Relaxed structures: Sn7Ge4Si

Biaxial strain was applied to Sn7Ge4Si in the (0001) plane. Positive strain is tensile. Indices refer to the conventional cell of the ordered crystal (P3m1). The atoms and the rest of the lattice relaxed, so that the only stress is the imposed one.

Sn7Ge4Si (P3m1), +0.8% biaxial strain in the (0001) plane, relaxed in r2SCAN:
{"group": "P3m1", "cell": {"a": 4.408, "c": 21.43}, "sites": [["Ge", "1a", 0, 0, 0.9499], ["Ge", "1b", "1/3", "2/3", 0.6228], ["Ge", "1c", "2/3", "1/3", 0.4302], ["Ge", "1c", "2/3", "1/3", 0.7862], ["Si", "1a", 0, 0, 0.4612], ["Sn", "1a", 0, 0, 0.0735], ["Sn", "1a", 0, 0, 0.5832], ["Sn", "1b", "1/3", "2/3", 0.1242], ["Sn", "1b", "1/3", "2/3", 0.2556], ["Sn", "1b", "1/3", "2/3", 0.7468], ["Sn", "1c", "2/3", "1/3", 0.3061], ["Sn", "1c", "2/3", "1/3", 0.9102]]}

Sn7Ge4Si (P3m1), +0.8% biaxial strain in the (0001) plane, relaxed in PBEsol:
{"group": "P3m1", "cell": {"a": 4.391, "c": 21.379}, "sites": [["Ge", "1a", 0, 0, 0.9495], ["Ge", "1b", "1/3", "2/3", 0.6224], ["Ge", "1c", "2/3", "1/3", 0.4316], ["Ge", "1c", "2/3", "1/3", 0.7857], ["Si", "1a", 0, 0, 0.4609], ["Sn", "1a", 0, 0, 0.073], ["Sn", "1a", 0, 0, 0.5829], ["Sn", "1b", "1/3", "2/3", 0.1248], ["Sn", "1b", "1/3", "2/3", 0.2558], ["Sn", "1b", "1/3", "2/3", 0.7465], ["Sn", "1c", "2/3", "1/3", 0.3073], ["Sn", "1c", "2/3", "1/3", 0.9098]]}

Sn7Ge4Si (P3m1), +1.6% biaxial strain in the (0001) plane, relaxed in r2SCAN:
{"group": "P3m1", "cell": {"a": 4.443, "c": 21.346}, "sites": [["Ge", "1a", 0, 0, 0.9498], ["Ge", "1b", "1/3", "2/3", 0.6226], ["Ge", "1c", "2/3", "1/3", 0.4303], ["Ge", "1c", "2/3", "1/3", 0.7859], ["Si", "1a", 0, 0, 0.461], ["Sn", "1a", 0, 0, 0.0739], ["Sn", "1a", 0, 0, 0.5835], ["Sn", "1b", "1/3", "2/3", 0.1239], ["Sn", "1b", "1/3", "2/3", 0.2559], ["Sn", "1b", "1/3", "2/3", 0.7472], ["Sn", "1c", "2/3", "1/3", 0.3056], ["Sn", "1c", "2/3", "1/3", 0.9106]]}

Sn7Ge4Si (P3m1), +1.6% biaxial strain in the (0001) plane, relaxed in PBEsol:
{"group": "P3m1", "cell": {"a": 4.426, "c": 21.285}, "sites": [["Ge", "1a", 0, 0, 0.9493], ["Ge", "1b", "1/3", "2/3", 0.622], ["Ge", "1c", "2/3", "1/3", 0.4318], ["Ge", "1c", "2/3", "1/3", 0.7854], ["Si", "1a", 0, 0, 0.4606], ["Sn", "1a", 0, 0, 0.0734], ["Sn", "1a", 0, 0, 0.5831], ["Sn", "1b", "1/3", "2/3", 0.1244], ["Sn", "1b", "1/3", "2/3", 0.2562], ["Sn", "1b", "1/3", "2/3", 0.7467], ["Sn", "1c", "2/3", "1/3", 0.3069], ["Sn", "1c", "2/3", "1/3", 0.9101]]}

Sn7Ge4Si (P3m1), +2.4% biaxial strain in the (0001) plane, relaxed in r2SCAN:
{"group": "P3m1", "cell": {"a": 4.478, "c": 21.267}, "sites": [["Ge", "1a", 0, 0, 0.9496], ["Ge", "1b", "1/3", "2/3", 0.6222], ["Ge", "1c", "2/3", "1/3", 0.4304], ["Ge", "1c", "2/3", "1/3", 0.7857], ["Si", "1a", 0, 0, 0.4607], ["Sn", "1a", 0, 0, 0.0744], ["Sn", "1a", 0, 0, 0.5837], ["Sn", "1b", "1/3", "2/3", 0.1235], ["Sn", "1b", "1/3", "2/3", 0.2562], ["Sn", "1b", "1/3", "2/3", 0.7474], ["Sn", "1c", "2/3", "1/3", 0.3051], ["Sn", "1c", "2/3", "1/3", 0.9109]]}

Sn7Ge4Si (P3m1), +2.4% biaxial strain in the (0001) plane, relaxed in PBEsol:
{"group": "P3m1", "cell": {"a": 4.461, "c": 21.195}, "sites": [["Ge", "1a", 0, 0, 0.9491], ["Ge", "1b", "1/3", "2/3", 0.6216], ["Ge", "1c", "2/3", "1/3", 0.4319], ["Ge", "1c", "2/3", "1/3", 0.7852], ["Si", "1a", 0, 0, 0.4603], ["Sn", "1a", 0, 0, 0.0739], ["Sn", "1a", 0, 0, 0.5834], ["Sn", "1b", "1/3", "2/3", 0.1241], ["Sn", "1b", "1/3", "2/3", 0.2565], ["Sn", "1b", "1/3", "2/3", 0.747], ["Sn", "1c", "2/3", "1/3", 0.3064], ["Sn", "1c", "2/3", "1/3", 0.9105]]}

Sn7Ge4Si (P3m1), +2.4% biaxial strain in the (0001) plane, other dimensions held, relaxed in r2SCAN:
{"group": "P3m1", "cell": {"a": 4.478, "c": 21.518}, "sites": [["Ge", "1a", 0, 0, 0.95], ["Ge", "1b", "1/3", "2/3", 0.6226], ["Ge", "1c", "2/3", "1/3", 0.43], ["Ge", "1c", "2/3", "1/3", 0.7861], ["Si", "1a", 0, 0, 0.4611], ["Sn", "1a", 0, 0, 0.074], ["Sn", "1a", 0, 0, 0.5835], ["Sn", "1b", "1/3", "2/3", 0.1238], ["Sn", "1b", "1/3", "2/3", 0.2559], ["Sn", "1b", "1/3", "2/3", 0.7472], ["Sn", "1c", "2/3", "1/3", 0.3053], ["Sn", "1c", "2/3", "1/3", 0.9106]]}

Sn7Ge4Si (P3m1), +2.4% biaxial strain in the (0001) plane, other dimensions held, relaxed in PBEsol:
{"group": "P3m1", "cell": {"a": 4.461, "c": 21.483}, "sites": [["Ge", "1a", 0, 0, 0.9495], ["Ge", "1b", "1/3", "2/3", 0.6222], ["Ge", "1c", "2/3", "1/3", 0.4313], ["Ge", "1c", "2/3", "1/3", 0.7857], ["Si", "1a", 0, 0, 0.4608], ["Sn", "1a", 0, 0, 0.0735], ["Sn", "1a", 0, 0, 0.5832], ["Sn", "1b", "1/3", "2/3", 0.1243], ["Sn", "1b", "1/3", "2/3", 0.256], ["Sn", "1b", "1/3", "2/3", 0.7468], ["Sn", "1c", "2/3", "1/3", 0.3065], ["Sn", "1c", "2/3", "1/3", 0.9102]]}
